Relaxed structures: CrCl3

One point defect at a time was put into CrCl3: Cl vacancy (site 2 of 3); Cr vacancy (site 1 of 2); Cr vacancy (site 2 of 2). The perfect cell has 24 atoms. Its lattice was held, and the atoms relaxed.

CrCl3 (P3212), spin-polarized, relaxed in rev-vdW-DF2 (VASP):
{"group": "P3_212", "cell": {"a": 5.941, "c": 18.485}, "sites": [["Cl", "6c", 0.2045, 0.4423, 0.7388], ["Cl", "6c", 0.2047, 0.089, 0.5945], ["Cl", "6c", 0.5313, 0.0892, 0.9279], ["Cr", "3a", 0.2179, 0.109, 0], ["Cr", "3a", 0.2244, 0.4488, "1/3"]]}

A neutral Cl vacancy (site 2 of 3) in CrCl3 (P3212), 24-atom cell, spin-polarized, relaxed in rev-vdW-DF2 (VASP):
23
Lattice="5.9411 0 0 -2.9706 5.1452 0 0 0 18.4851" pbc="T T T"
Cl 4.97 0.442 1.332
Cl 1.824 2.259 1.331
Cl -0.971 4.077 1.332
Cl 5.056 0.594 4.838
Cl 1.903 2.409 4.842
Cl -1.067 3.921 4.842
Cr -0.02 2.307 6.175
Cr 2.95 4.023 6.174
Cl 0.842 0.591 7.53
Cl 3.993 2.405 7.497
Cl 1.025 3.923 7.499
Cl 4.252 2.319 10.929
Cl 0.97 4.215 10.929
Cr 4.941 0.59 12.383
Cr -0.874 3.947 12.382
Cl 3.076 4.072 13.553
Cl 2.974 0.524 13.668
Cl 0.051 2.209 13.67
Cl 2.868 4.082 17.142
Cl 2.871 0.444 17.151
Cl 0.076 2.261 17.152
Cr 0.95 0.546 18.482
Cr 0.95 3.976 18.482

A neutral Cr vacancy (site 1 of 2) in CrCl3 (P3212), 24-atom cell, spin-polarized, relaxed in rev-vdW-DF2 (VASP):
{"group": "C2", "cell": {"a": 5.941, "b": 10.29, "c": 18.485, "beta": 90.0}, "sites": [["Cl", "4c", 0.0143, 0.7801, 0.4026], ["Cl", "4c", 0.0166, 0.457, 0.5974], ["Cl", "4c", 0.0167, 0.1031, 0.5974], ["Cl", "4c", 0.1556, 0.2602, 0.9309], ["Cl", "4c", 0.1582, 0.9513, 0.9317], ["Cl", "4c", 0.1624, 0.9573, 0.742], ["Cl", "4c", 0.1625, 0.603, 0.7419], ["Cl", "4c", 0.1934, 0.6072, 0.9298], ["Cl", "4c", 0.1941, 0.2802, 0.742], ["Cr", "2a", 0, 0.1048, 0], ["Cr", "4c", 0.1604, 0.9467, 0.3301], ["Cr", "4c", 0.1605, 0.6134, 0.33]]}

A neutral Cr vacancy (site 2 of 2) in CrCl3 (P3212), 24-atom cell, spin-polarized, relaxed in rev-vdW-DF2 (VASP):
{"group": "C2", "cell": {"a": 5.941, "b": 10.29, "c": 18.485, "beta": 90.0}, "sites": [["Cl", "4c", 0.009, 0.7791, 0.4026], ["Cl", "4c", 0.0221, 0.456, 0.5975], ["Cl", "4c", 0.0221, 0.1021, 0.5975], ["Cl", "4c", 0.1483, 0.9296, 0.9295], ["Cl", "4c", 0.1486, 0.6204, 0.9296], ["Cl", "4c", 0.168, 0.9563, 0.742], ["Cl", "4c", 0.1681, 0.602, 0.7419], ["Cl", "4c", 0.1852, 0.2751, 0.9333], ["Cl", "4c", 0.1995, 0.2791, 0.7422], ["Cr", "2a", 0, 0.775, 0], ["Cr", "4c", 0.155, 0.9456, 0.33], ["Cr", "4c", 0.155, 0.6125, 0.33]]}
